Computed properties of Ca6Ge2SO (Fm-3m)

This crystal was built from Ca3PbO (Pm-3m) by replacing Pb by Ge, then replacing 50% of the O by S in an ordered pattern.

How was it computed?
We optimised the atoms and lattice with plane-wave PBE in Quantum ESPRESSO, keeping the symmetry. We then ran the hybrid HSEsol (VASP) on the result. For comparison we relaxed it with the machine-learned potential SevenNet-0.

Computing times, on virtual CPUs of a shared server
Method | k-points | One run
PBE (Quantum ESPRESSO) | 5×5×5 | 2.2 min on 2 CPUs
r2SCAN (VASP) | 5×5×5 | not given
HSEsol (VASP) | 3×3×3 | not given
SevenNet-0 | n/a | under 1 s on 1 CPU
One run is the wall time to compute the 10-atom cell from scratch, at fixed geometry with those k-points, plus any analysis of its bands, orbitals and charges, which differs between methods.

A machine-learned potential finds that this structure, once disturbed, distorts and gains at least 80 meV per atom. The formation energy's elemental references include the S8 molecule.

Where are the atoms?
The crystal is cubic (Fm-3m). Its primitive cell in fractional coordinates:
a, b, c = 7.052, 7.052, 7.052 Å; α, β, γ = 60°, 90°, 60°
S 0.25 0.5 0.75
O 0.75 0.5 0.25
Ca 0.5128 0.9744 0.0128
Ca 0.9872 0.0256 0.4872
Ca 0.9872 0.5 0.0128
Ca 0.5128 0.5 0.4872
Ca 0.9872 0.5 0.4872
Ca 0.5128 0.5 0.0128
Ge 0 0 0
Ge 0.5 0 0.5

What does the calculation predict?
Property | PBE | HSEsol | SevenNet-0
Band gap (eV) | 0.12 | 0.58 | n/a
Formation energy (eV/atom) | −1.254 | n/a | −1.285
Volume per atom (Å³) | 24.80 | n/a | 24.85
Bulk modulus (GPa) | 47 | n/a | 45
Shear modulus (GPa) | 33 | n/a | 24
Debye temperature from elasticity (K) | 383 | n/a | 324

The PBE gap is so narrow that the bands may be crossed or inverted. LDA in the program VASP disagrees on the volume per atom, giving 22.89 Å³.

What is known of its stability?
At 0 K, PBE finds it unstable, with imaginary vibration at the zone centre (down to 86i cm⁻¹).